Relaxed structures: IrRhCoCu

Films of IrRhCoCu with (11-20) faces were cut to different thicknesses. Each has the bulk's composition, and bare surfaces. The in-plane lattice was held at the bulk's, and all atoms relaxed.

IrRhCoCu (P3m1), spin-polarized, relaxed in PBEsol:
{"group": "P3m1", "cell": {"a": 2.642, "c": 8.372}, "sites": [["Co", "1a", 0, 0, 0.2511], ["Cu", "1a", 0, 0, 0.7488], ["Ir", "1b", "1/3", "2/3", 0.0075], ["Rh", "1b", "1/3", "2/3", 0.4927]]}

The (11-20) surface of IrRhCoCu (P3m1), 4.0 Å film, spin-polarized, relaxed in PBEsol:
12
Lattice="8.3721 0 0 0 4.5767 0 0 0 15.6423" pbc="T T F"
Rh 4.249 2.36 6.59
Ir 8.317 2.39 6.6
Cu 2.089 3.763 6.603
Co 6.276 3.691 6.731
Rh 4.185 0.081 7.821
Ir 8.367 0.114 7.821
Co 6.265 1.38 7.821
Cu 2.11 1.479 7.821
Co 6.276 3.691 8.912
Ir 8.317 2.39 9.042
Cu 2.089 3.763 9.04
Rh 4.249 2.36 9.052

The (11-20) surface of IrRhCoCu (P3m1), 4.0 Å film, spin-polarized, relaxed in r2SCAN (doubtful):
12
Lattice="8.4025 0 0 0 4.6134 0 0 0 15.6423" pbc="T T F"
Rh 4.243 2.341 6.524
Ir 8.383 2.437 6.596
Cu 2.105 3.814 6.616
Co 6.288 3.692 6.653
Rh 4.266 0.024 7.821
Ir 8.344 0.152 7.821
Cu 2.14 1.462 7.821
Co 6.232 1.476 7.821
Ir 8.383 2.437 9.046
Co 6.288 3.692 8.99
Cu 2.105 3.814 9.026
Rh 4.243 2.341 9.118

The (11-20) surface of IrRhCoCu (P3m1), 5.3 Å film, spin-polarized, relaxed in PBEsol:
16
Lattice="8.3721 0 0 0 4.5767 0 0 0 16.9635" pbc="T T F"
Rh 4.273 2.322 6.527
Ir 8.307 2.394 6.688
Cu 2.133 3.74 6.682
Co 6.233 3.708 6.755
Ir 8.328 0.098 7.64
Cu 2.109 1.489 7.748
Rh 4.216 0.04 7.844
Co 6.262 1.468 7.818
Rh 4.216 2.328 9.12
Co 6.262 3.756 9.146
Cu 2.109 3.777 9.215
Ir 8.328 2.386 9.324
Co 6.233 1.419 10.209
Ir 8.307 0.105 10.276
Cu 2.133 1.451 10.282
Rh 4.273 0.033 10.436

The (11-20) surface of IrRhCoCu (P3m1), 5.3 Å film, spin-polarized, relaxed in r2SCAN (doubtful):
16
Lattice="8.4025 0 0 0 4.6134 0 0 0 16.9635" pbc="T T F"
Rh 4.297 2.353 6.487
Ir 8.317 2.393 6.555
Cu 2.116 3.751 6.717
Co 6.276 3.786 6.715
Cu 2.113 1.485 7.699
Rh 4.234 0.032 7.841
Ir 8.369 0.058 7.775
Co 6.291 1.519 7.783
Rh 4.234 2.339 9.122
Ir 8.369 2.365 9.189
Co 6.291 3.826 9.181
Cu 2.113 3.792 9.264
Cu 2.116 1.444 10.247
Co 6.276 1.48 10.248
Ir 8.317 0.086 10.409
Rh 4.297 0.046 10.476

The (11-20) surface of IrRhCoCu (P3m1), 6.6 Å film, spin-polarized, relaxed in PBEsol:
20
Lattice="8.3721 0 0 0 4.5767 0 0 0 18.2847" pbc="T T F"
Rh 4.28 2.339 6.572
Ir 8.289 2.362 6.602
Cu 2.093 3.734 6.669
Co 6.27 3.744 6.738
Rh 4.222 0.036 7.797
Ir 8.331 0.06 7.764
Cu 2.11 1.492 7.797
Co 6.264 1.457 7.847
Rh 4.235 2.303 9.142
Ir 8.323 2.304 9.142
Cu 2.095 3.83 9.142
Co 6.279 3.832 9.142
Co 6.264 1.457 10.438
Rh 4.222 0.036 10.488
Ir 8.331 0.06 10.52
Cu 2.11 1.492 10.488
Co 6.27 3.744 11.547
Cu 2.093 3.734 11.616
Rh 4.28 2.339 11.713
Ir 8.289 2.362 11.683

The (11-20) surface of IrRhCoCu (P3m1), 6.6 Å film, spin-polarized, relaxed in r2SCAN (doubtful):
20
Lattice="8.4025 0 0 0 4.6134 0 0 0 18.2847" pbc="T T F"
Rh 4.26 2.344 6.538
Ir 8.356 2.378 6.582
Cu 2.104 3.77 6.675
Co 6.29 3.752 6.666
Rh 4.269 0.036 7.771
Ir 8.337 0.061 7.754
Cu 2.119 1.484 7.802
Co 6.282 1.52 7.853
Rh 4.229 2.318 9.142
Ir 8.371 2.321 9.142
Co 6.293 3.85 9.142
Cu 2.107 3.878 9.142
Co 6.282 1.52 10.432
Rh 4.269 0.036 10.513
Ir 8.337 0.061 10.531
Cu 2.119 1.484 10.482
Cu 2.104 3.77 11.609
Co 6.29 3.752 11.619
Rh 4.26 2.344 11.747
Ir 8.356 2.378 11.703

The (11-20) surface of IrRhCoCu (P3m1), 7.9 Å film, spin-polarized, relaxed in PBEsol:
24
Lattice="8.3721 0 0 0 4.5767 0 0 0 19.6059" pbc="T T F"
Rh 4.275 2.338 6.559
Ir 8.287 2.353 6.572
Cu 2.088 3.715 6.729
Co 6.274 3.732 6.784
Rh 4.226 0.043 7.831
Ir 8.327 0.059 7.817
Cu 2.107 1.471 7.781
Co 6.269 1.457 7.832
Rh 4.237 2.312 9.104
Ir 8.324 2.319 9.109
Cu 2.106 3.835 9.223
Co 6.272 3.828 9.195
Cu 2.106 1.547 10.382
Co 6.272 1.54 10.41
Rh 4.237 0.023 10.502
Ir 8.324 0.031 10.497
Rh 4.226 2.331 11.775
Ir 8.327 2.347 11.788
Co 6.269 3.746 11.774
Cu 2.107 3.759 11.825
Co 6.274 1.443 12.822
Cu 2.088 1.426 12.877
Rh 4.275 0.049 13.046
Ir 8.287 0.065 13.033

The (11-20) surface of IrRhCoCu (P3m1), 7.9 Å film, spin-polarized, relaxed in r2SCAN (doubtful):
24
Lattice="8.4025 0 0 0 4.6134 0 0 0 19.6059" pbc="T T F"
Rh 4.271 2.334 6.51
Ir 8.34 2.361 6.539
Cu 2.103 3.738 6.74
Co 6.292 3.761 6.698
Rh 4.263 0.04 7.81
Ir 8.346 0.054 7.804
Cu 2.115 1.464 7.782
Co 6.289 1.511 7.832
Rh 4.249 2.337 9.082
Ir 8.351 2.34 9.098
Cu 2.113 3.877 9.224
Co 6.287 3.862 9.197
Cu 2.113 1.571 10.382
Co 6.287 1.555 10.409
Rh 4.249 0.031 10.524
Ir 8.351 0.034 10.508
Rh 4.263 2.347 11.796
Ir 8.346 2.361 11.802
Cu 2.115 3.771 11.824
Co 6.289 3.818 11.774
Cu 2.103 1.431 12.866
Co 6.292 1.454 12.908
Rh 4.271 0.028 13.096
Ir 8.34 0.054 13.067
